TaW2Al5 (P4/mmm)

This crystal was built from TiW2Al5 (P4/mmm; itself made from W2CuAl5 by substitution) by replacing Ti by Ta.

We optimised the atoms and lattice with plane-wave r2SCAN in VASP, keeping the symmetry. For comparison we relaxed it with the hybrid HSE06 (VASP) and PBEsol (VASP).

Computing times, on virtual CPUs of a shared Intel Xeon server
Method | k-points | One run
r2SCAN (VASP) | 10×10×5 | 2.7 min on 1 CPU
PBEsol (VASP) | 10×10×5 | 81 s on 1 CPU
TASK (VASP) | 10×10×5 | 2 min on 1 CPU
TPSS (VASP) | 10×10×5 | 3.5 min on 1 CPU
HSE12s (VASP) | 8×8×4 | 18 min on 16 CPUs
HSE06 (VASP) | 8×8×4 | 16 min on 16 CPUs
One run is the wall time to compute the 8-atom cell from scratch, at fixed geometry with those k-points, plus any analysis of its bands, orbitals and charges, which differs between methods. HSE12s (VASP) takes its exact exchange from every second k-point along each axis. HSE06 (VASP) takes its exact exchange from every second k-point along each axis.

A machine-learned potential finds that this structure, once disturbed, distorts and gains at least 12 meV per atom. Optical values are for the mean permittivity over polarisations, from direct transitions, broadened by 0.1 eV or more, and lack excitons, local fields and phonons. They have a k-mesh of their own (22×22×10), which can leave them a few per cent off. Free electrons have Gaussian fillings of 0.2 eV here, and an assumed damping of 0.1 eV. In tests on known metals, the reflectance of orange or red light was typically 5 points off, but up to 30 in coloured ones such as copper and gold. In tests on known crystals, the index and extinction at 193 nm were typically 0.1 off, and at times 0.6. HSE06 tends to make a metal's bands too wide and its moments too large, so a GGA is often nearer to measurement. The density of states is a broadened average over interpolated bands, and can be 20% or more from the value at the Fermi level itself.

The crystal is tetragonal (P4/mmm). Its primitive cell in JSON:
{"lattice_angstrom": [[2.753, 0.0, 2.753], [2.753, 0.0, -2.753], [0.0, 8.1477, 0.0]], "species": ["Al", "Al", "Al", "Al", "Al", "Ta", "W", "W"], "fractional": [[0.0, 0.5, 0.246], [0.5, 0.0, 0.754], [0.5, 0.0, 0.246], [0.0, 0.5, 0.754], [0.5, 0.5, 0.0], [0.0, 0.0, 0.5], [0.0, 0.0, 0.0], [0.5, 0.5, 0.5]]}

Property | r2SCAN | HSE06 | PBEsol
Formation energy (eV/atom) | −0.090 | −0.070 | −0.054
Volume per atom (Å³) | 15.44 | 15.40 | 15.37
Reflectance at 589 nm (%) | 54.7 | n/a | 56.2
Refractive index at 589 nm | 4.24 | n/a | 4.02
Extinction coefficient at 193 nm | 2.36 | n/a | 2.81
Density of states at E_F (states/eV per atom) | 0.61 | 0.43 | 0.68

It has no band gap in r2SCAN, and the states at the Fermi level are mainly W d and Ta d. It has none in HSE12s or HSE06 either. The force field EAM disagrees on the volume per atom, giving 17.19 Å³.

At 0 K, PBEsol finds it unstable against strain.